Trigonal WCr3Al2C2 from first principles

This crystal was built from TiCr3Al2C2 (P3m1) by replacing Ti by W.

Method
The geometry is from PBEsol (GPAW, 550 eV cutoff) under symmetry constraints. Single-point runs followed with r2SCAN+rVV10 (VASP). Values from the machine-learned potential PET-OMat-S follow a separate relaxation.

Computing times, on virtual CPUs of a shared server
Method | k-points | One run
PBEsol (GPAW) | 15×15×3 | 79 s on 8 CPUs
r2SCAN+rVV10 (VASP) | 15×15×3 | not given
PET-OMat-S | n/a | under 1 s on 1 CPU
One run is the wall time to compute the 8-atom cell from scratch, at fixed geometry with those k-points, plus any analysis of its bands, orbitals and charges, which differs between methods.

The density of states is a broadened average over interpolated bands, and can be 20% or more from the value at the Fermi level itself. The properties listed below are for a state with no moment on Cr. The formation energy's elemental references include diamond-cubic C.

Properties
Formation energy (eV/atom): PBEsol gives −0.172, PET-OMat-S gives −0.162
Volume per atom (Å³): PBEsol gives 11.45, PET-OMat-S gives 11.80
Bulk modulus (GPa): PET-OMat-S gives 176
Density of states at E_F (states/eV per atom): PBEsol gives 0.79, r2SCAN+rVV10 gives 0.69

It has no band gap in PBEsol, and the states at the Fermi level are mainly Cr d.

Stability
At 0 K, PET-OMat-S finds no imaginary vibration in a supercell of 32 atoms.

Structure
The crystal is trigonal (P3m1). Its primitive cell in extended XYZ format, in Å:
8
Lattice="1.4341 2.484 0 1.4341 -2.484 0 0 0 -12.8588" pbc="T T T"
C 1.434 -0.828 -6.263
C 1.434 -0.828 -0.041
Al 0 0 -3.16
Al 1.434 0.828 -9.801
W 0 0 -7.562
Cr 1.434 0.828 -5.243
Cr 1.434 0.828 -1.083
Cr 0 0 -11.854